Orthorhombic RuCuCo from first principles

This crystal was modelled from RuIrCo (Pmm2; itself made from Ir by substitution) by replacing Ir by Cu.

Method
Structure relaxed by r2SCAN in the program VASP. Also run on that structure: LDA (GPAW). Relaxed separately: PBEsol (VASP) and the machine-learned potential PET-OMat-S.

Computing times, on virtual CPUs of a shared Intel Xeon server
Method | k-points | One run
r2SCAN (VASP) | 14×10×5 | not given
PBEsol (VASP) | 14×10×5 | not given
LDA (GPAW) | 14×10×5 | 6.7 min on 6 CPUs
PET-OMat-S | n/a | under 1 s on 1 CPU
One run is the wall time to compute the 6-atom cell from scratch, at fixed geometry with those k-points, plus any analysis of its bands, orbitals and charges, which differs between methods.

r2SCAN tends to overstate a metal's moments. Optical values are for the mean permittivity over polarisations, from direct transitions, broadened by 0.1 eV or more, and lack excitons, local fields and phonons. They have a k-mesh of their own (22×16×8), which can leave them a few per cent off. Free electrons have Gaussian fillings of 0.2 eV here, and an assumed damping of 0.1 eV. In tests on known metals, the reflectance of orange or red light was typically 5 points off, but up to 30 in coloured ones such as copper and gold. In tests on known crystals, the index and extinction at 193 nm were typically 0.1 off, and at times 0.6. The density of states is a broadened average over interpolated bands, and can be 20% or more from the value at the Fermi level itself. The spins were started parallel, and another order may lie lower.

Structure
Orthorhombic, Pmm2 (No. 25), with a = 2.624 Å, b = 3.692 Å, c = 7.622 Å
Co 1d (1/2, 1/2, 0.179), 1d (1/2, 1/2, 0.499)
Ru 1a (0, 0, 0.996), 1d (1/2, 1/2, 0.837)
Cu 1a (0, 0, 0.335), 1a (0, 0, 0.653)

Properties
Property | Method and value
Formation energy (eV/atom) | r2SCAN gives 0.207, PBEsol gives 0.222, PET-OMat-S gives 0.223
Spin moment per atom (μB) | r2SCAN gives 0.71, PBEsol gives 0.49, LDA gives 0.50
Volume per atom (Å³) | r2SCAN gives 12.31, PBEsol gives 11.84, PET-OMat-S gives 12.34
Reflectance at 589 nm (%) | r2SCAN gives 66.2, PBEsol gives 72.7
Refractive index at 589 nm | r2SCAN gives 3.84, PBEsol gives 3.28
Extinction coefficient at 193 nm | r2SCAN gives 2.08, PBEsol gives 2.19
Bulk modulus (GPa) | PET-OMat-S gives 185
Density of states at E_F (states/eV per atom) | r2SCAN gives 0.81, PBEsol gives 1.18, LDA gives 1.27

It has no band gap in r2SCAN, and the states at the Fermi level are mainly Co d and Ru d.

Stability
At 0 K, PET-OMat-S finds no imaginary vibration in a supercell of 48 atoms. In r2SCAN it is unstable against its elements.